Relaxed structures: Pt2CuZn

In Pt2CuZn, every Cu atom was replaced by Rh, Ag or Au. Each began in the structure of Pt2CuZn, and the atoms and the lattice relaxed within its symmetry.

Pt2CuZn (Pmm2), relaxed in PBEsol (our DFT code):
{"group": "Pmm2", "cell": {"a": 2.722, "b": 3.765, "c": 5.37}, "sites": [["Cu", "1a", 0, 0, 0.5141], ["Pt", "1a", 0, 0, 0.0014], ["Pt", "1d", 0.5, 0.5, 0.2903], ["Zn", "1d", 0.5, 0.5, 0.7695]]}

Pt2CuZn (Pmm2), relaxed in rMS-RPBEl (VASP):
{"group": "Pmm2", "cell": {"a": 2.718, "b": 3.797, "c": 5.364}, "sites": [["Cu", "1a", 0, 0, 0.5129], ["Pt", "1a", 0, 0, 0.0035], ["Pt", "1d", 0.5, 0.5, 0.2885], ["Zn", "1d", 0.5, 0.5, 0.7704]]}

Pt2RhZn (Pmm2), relaxed in PBEsol (our DFT code):
{"group": "Pmm2", "cell": {"a": 2.742, "b": 3.788, "c": 5.487}, "sites": [["Pt", "1a", 0, 0, 0.0085], ["Pt", "1d", 0.5, 0.5, 0.2799], ["Rh", "1a", 0, 0, 0.5179], ["Zn", "1d", 0.5, 0.5, 0.769]]}

Pt2RhZn (Pmm2), relaxed in rMS-RPBEl (VASP):
{"group": "Pmm2", "cell": {"a": 2.748, "b": 3.808, "c": 5.491}, "sites": [["Pt", "1a", 0, 0, 0.0086], ["Pt", "1d", 0.5, 0.5, 0.2793], ["Rh", "1a", 0, 0, 0.5135], ["Zn", "1d", 0.5, 0.5, 0.7738]]}

Pt2AgZn (Pmm2), relaxed in PBEsol (our DFT code):
{"group": "Pmm2", "cell": {"a": 2.762, "b": 3.859, "c": 5.628}, "sites": [["Ag", "1a", 0, 0, 0.5204], ["Pt", "1a", 0, 0, 0.006], ["Pt", "1d", 0.5, 0.5, 0.266], ["Zn", "1d", 0.5, 0.5, 0.7829]]}

Pt2AgZn (Pmm2), relaxed in rMS-RPBEl (VASP):
{"group": "Pmm2", "cell": {"a": 2.763, "b": 3.873, "c": 5.671}, "sites": [["Ag", "1a", 0, 0, 0.5197], ["Pt", "1a", 0, 0, 0.007], ["Pt", "1d", 0.5, 0.5, 0.263], ["Zn", "1d", 0.5, 0.5, 0.7856]]}

Pt2AuZn (Pmm2), relaxed in PBEsol (our DFT code):
{"group": "Pmm2", "cell": {"a": 2.776, "b": 3.822, "c": 5.706}, "sites": [["Au", "1a", 0, 0, 0.5235], ["Pt", "1a", 0, 0, 0.0067], ["Pt", "1d", 0.5, 0.5, 0.2624], ["Zn", "1d", 0.5, 0.5, 0.7827]]}

Pt2AuZn (Pmm2), relaxed in rMS-RPBEl (VASP):
{"group": "Pmm2", "cell": {"a": 2.771, "b": 3.847, "c": 5.712}, "sites": [["Au", "1a", 0, 0, 0.5216], ["Pt", "1a", 0, 0, 0.0075], ["Pt", "1d", 0.5, 0.5, 0.261], ["Zn", "1d", 0.5, 0.5, 0.7853]]}

Pt2AuZn (Pmm2), held on the lattice of Pt2CuZn, relaxed in r2SCAN (our DFT code):
{"group": "Pmm2", "cell": {"a": 2.74, "b": 3.799, "c": 5.375}, "sites": [["Au", "1a", 0, 0, 0.5227], ["Pt", "1a", 0, 0, 0.0089], ["Pt", "1d", 0.5, 0.5, 0.2664], ["Zn", "1d", 0.5, 0.5, 0.7774]]}

Pt2AuZn (Pmm2), held on the lattice of Pt2CuZn, relaxed in PBEsol (our DFT code):
{"group": "Pmm2", "cell": {"a": 2.722, "b": 3.765, "c": 5.37}, "sites": [["Au", "1a", 0, 0, 0.5234], ["Pt", "1a", 0, 0, 0.0097], ["Pt", "1d", 0.5, 0.5, 0.266], ["Zn", "1d", 0.5, 0.5, 0.7763]]}

Pt2AuZn (Pmm2), held on the lattice of Pt2CuZn, relaxed in rMS-RPBEl (VASP):
{"group": "Pmm2", "cell": {"a": 2.718, "b": 3.797, "c": 5.364}, "sites": [["Au", "1a", 0, 0, 0.5227], ["Pt", "1a", 0, 0, 0.0111], ["Pt", "1d", 0.5, 0.5, 0.2654], ["Zn", "1d", 0.5, 0.5, 0.7762]]}
